Relaxed structures: LiMgPtSn

In LiMgPtSn, one Mg atom in 8 was replaced by Ti or Zn. All runs used one cell of 32 atoms, in which the atoms and the lattice relaxed.

LiMgPtSn (F-43m), relaxed in r2SCAN (VASP):
{"group": "F-43m", "cell": {"a": 6.433}, "sites": [["Li", "4d", 0.25, 0.25, 0.75], ["Mg", "4b", 0, 0, 0.5], ["Pt", "4c", 0.25, 0.25, 0.25], ["Sn", "4a", 0, 0, 0]]}

Ti substituting for Mg in LiMgPtSn (F-43m), 1 in 8, relaxed in r2SCAN (VASP):
{"group": "F-43m", "cell": {"a": 12.846}, "sites": [["Li", "16e", 0.1236, 0.1236, 0.6236], ["Li", "16e", 0.1255, 0.1255, 0.1255], ["Mg", "4c", 0.25, 0.25, 0.25], ["Mg", "24f", 0, 0, 0.2479], ["Pt", "16e", 0.125, 0.125, 0.375], ["Pt", "16e", 0.1302, 0.1302, 0.8698], ["Sn", "4a", 0, 0, 0], ["Sn", "4b", 0, 0, 0.5], ["Sn", "24g", 0.0004, 0.25, 0.25], ["Ti", "4d", 0.25, 0.25, 0.75]]}

Ti substituting for Mg in LiMgPtSn (F-43m), 1 in 8, relaxed in PBEsol (VASP):
{"group": "F-43m", "cell": {"a": 12.8}, "sites": [["Li", "16e", 0.124, 0.124, 0.624], ["Li", "16e", 0.1256, 0.1256, 0.1256], ["Mg", "4c", 0.25, 0.25, 0.25], ["Mg", "24f", 0, 0, 0.2481], ["Pt", "16e", 0.125, 0.125, 0.375], ["Pt", "16e", 0.1301, 0.1301, 0.8699], ["Sn", "4a", 0, 0, 0], ["Sn", "4b", 0, 0, 0.5], ["Sn", "24g", 0.0001, 0.25, 0.25], ["Ti", "4d", 0.25, 0.25, 0.75]]}

Zn substituting for Mg in LiMgPtSn (F-43m), 1 in 8, relaxed in r2SCAN (VASP):
{"group": "F-43m", "cell": {"a": 12.837}, "sites": [["Li", "16e", 0.1243, 0.1243, 0.1243], ["Li", "16e", 0.1299, 0.1299, 0.6299], ["Mg", "4c", 0.25, 0.25, 0.25], ["Mg", "24f", 0, 0, 0.2514], ["Pt", "16e", 0.1251, 0.1251, 0.3749], ["Pt", "16e", 0.1268, 0.1268, 0.8732], ["Sn", "4a", 0, 0, 0], ["Sn", "4b", 0, 0, 0.5], ["Sn", "24g", 0.0013, 0.25, 0.25], ["Zn", "4d", 0.25, 0.25, 0.75]]}

Zn substituting for Mg in LiMgPtSn (F-43m), 1 in 8, relaxed in PBEsol (VASP):
{"group": "F-43m", "cell": {"a": 12.795}, "sites": [["Li", "16e", 0.1248, 0.1248, 0.1248], ["Li", "16e", 0.1303, 0.1303, 0.6303], ["Mg", "4c", 0.25, 0.25, 0.25], ["Mg", "24f", 0, 0, 0.2513], ["Pt", "16e", 0.1251, 0.1251, 0.3749], ["Pt", "16e", 0.1271, 0.1271, 0.8729], ["Sn", "4a", 0, 0, 0], ["Sn", "4b", 0, 0, 0.5], ["Sn", "24g", 0.0013, 0.25, 0.25], ["Zn", "4d", 0.25, 0.25, 0.75]]}
